Computed properties of Ba4Zn4SiGePb2 (Imm2)

This crystal was modelled from Ba2Zn2SiSn (P-6m2) by replacing Sn by Pb, then replacing 50% of the Si by Ge in an ordered pattern.

Structure relaxed by r2SCAN in a DFT program. Relaxed separately: the hybrid HSE06, PBEsol and the machine-learned potential SevenNet-l3i5.

Computing times, on virtual CPUs of a shared AMD EPYC server
Method | k-points | One run
r2SCAN | 7×7×7 | 2.7 min on 2 CPUs
PBEsol | 7×7×7 | 2.9 min on 1 CPU
r2SCAN+rVV10 | 7×7×7 | 97 s on 2 CPUs
HISS | 7×7×7 | 95 s on 16 CPUs
HSE06 | 7×7×7 | 1.8 min on 16 CPUs
SevenNet-l3i5 | n/a | under 1 s on 1 CPU
One run is the wall time to compute the 12-atom cell from scratch, at fixed geometry with those k-points, plus any analysis of its bands, orbitals and charges, which differs between methods.

HSE06 tends to make a metal's bands too wide and its moments too large, so a GGA is often nearer to measurement. The density of states is a broadened average over interpolated bands, and can be 20% or more from the value at the Fermi level itself.

The crystal is orthorhombic (Imm2). Its primitive cell in extended XYZ format, in Å:
12
Lattice="0 4.5852 0 7.9571 0 0 -3.9786 -2.2926 -9.9366" pbc="T T T"
Ge 1.331 2.293 0
Si 5.3 0 0
Zn 6.582 2.293 0
Zn 2.697 0 0
Zn 5.303 0 -4.97
Zn 1.324 2.293 -4.967
Pb 2.655 0 -4.978
Pb -1.324 2.293 -4.958
Ba 3.984 2.293 -7.587
Ba -0.003 0 -7.559
Ba 3.975 2.293 -2.377
Ba 0.005 0 -2.35

Property | Method and value
Formation energy (eV/atom) | r2SCAN gives −0.512, HSE06 gives −0.471, PBEsol gives −0.406, SevenNet-l3i5 gives −0.421
Volume per atom (Å³) | r2SCAN gives 30.21, HSE06 gives 30.47, PBEsol gives 29.12, SevenNet-l3i5 gives 31.17
Bulk modulus (GPa) | PBEsol gives 41, SevenNet-l3i5 gives 33
Density of states within 0.4 eV of E_F (states/eV per atom) | r2SCAN gives 0.33, HSE06 gives 0.27, PBEsol gives 0.42
Shear modulus (GPa) | PBEsol gives 26, SevenNet-l3i5 gives 15
Debye temperature from elasticity (K) | PBEsol gives 216, SevenNet-l3i5 gives 167

It has no band gap in r2SCAN. It has none in HISS or HSE06 either.

At 0 K, r2SCAN finds no imaginary vibration at the zone centre.